Relaxed structures: ZnF2

In ZnF2, every Zn atom was replaced by Mg or Hg. Each began in the structure of ZnF2, and the atoms and the lattice relaxed within its symmetry.

HgF2 (P42/mnm), relaxed in PBEsol (Quantum ESPRESSO) (doubtful):
{"group": "P4_2/mnm", "cell": {"a": 4.956, "c": 4.169}, "sites": [["F", "4f", 0.2092, 0.7908, 0.5], ["Hg", "2a", 0, 0, 0]]}
